Relaxed structures: ZrTa2NbN4

In ZrTa2NbN4, every Zr atom was replaced by V or Hf. Each began in the structure of ZrTa2NbN4, and the atoms and the lattice relaxed within its symmetry.

ZrTa2NbN4 (P3m1), unstable to distortion according to a learned potential, relaxed in PBE (Quantum ESPRESSO):
{"group": "P3m1", "cell": {"a": 3.225, "c": 12.113}, "sites": [["N", "1b", "1/3", "2/3", 0.1845], ["N", "1b", "1/3", "2/3", 0.678], ["N", "1c", "2/3", "1/3", 0.4308], ["N", "1c", "2/3", "1/3", 0.924], ["Nb", "1c", "2/3", "1/3", 0.2652], ["Ta", "1b", "1/3", "2/3", 0.5142], ["Ta", "1c", "2/3", "1/3", 0.7615], ["Zr", "1b", "1/3", "2/3", 0.0118]]}

VTa2NbN4 (P3m1), unstable to distortion according to a learned potential, relaxed in PBE (Quantum ESPRESSO):
{"group": "P3m1", "cell": {"a": 3.133, "c": 11.804}, "sites": [["N", "1b", "1/3", "2/3", 0.1631], ["N", "1b", "1/3", "2/3", 0.6819], ["N", "1c", "2/3", "1/3", 0.4246], ["N", "1c", "2/3", "1/3", 0.9468], ["Nb", "1c", "2/3", "1/3", 0.2561], ["Ta", "1b", "1/3", "2/3", 0.5147], ["Ta", "1c", "2/3", "1/3", 0.7764], ["V", "1b", "1/3", "2/3", 0.0064]]}

HfTa2NbN4 (P3m1), unstable to distortion according to a learned potential, relaxed in PBE (Quantum ESPRESSO):
{"group": "P3m1", "cell": {"a": 3.219, "c": 12.083}, "sites": [["Hf", "1b", "1/3", "2/3", 0.0098], ["N", "1b", "1/3", "2/3", 0.1813], ["N", "1b", "1/3", "2/3", 0.6775], ["N", "1c", "2/3", "1/3", 0.4308], ["N", "1c", "2/3", "1/3", 0.9289], ["Nb", "1c", "2/3", "1/3", 0.2649], ["Ta", "1b", "1/3", "2/3", 0.5137], ["Ta", "1c", "2/3", "1/3", 0.7629]]}

VTa2NbN4 (P3m1), held on the lattice of ZrTa2NbN4, spin-polarized, relaxed in PBE (Quantum ESPRESSO):
{"group": "P3m1", "cell": {"a": 3.225, "c": 12.113}, "sites": [["N", "1b", "1/3", "2/3", 0.1644], ["N", "1b", "1/3", "2/3", 0.6809], ["N", "1c", "2/3", "1/3", 0.4261], ["N", "1c", "2/3", "1/3", 0.945], ["Nb", "1c", "2/3", "1/3", 0.2567], ["Ta", "1b", "1/3", "2/3", 0.5143], ["Ta", "1c", "2/3", "1/3", 0.7757], ["V", "1b", "1/3", "2/3", 0.0069]]}
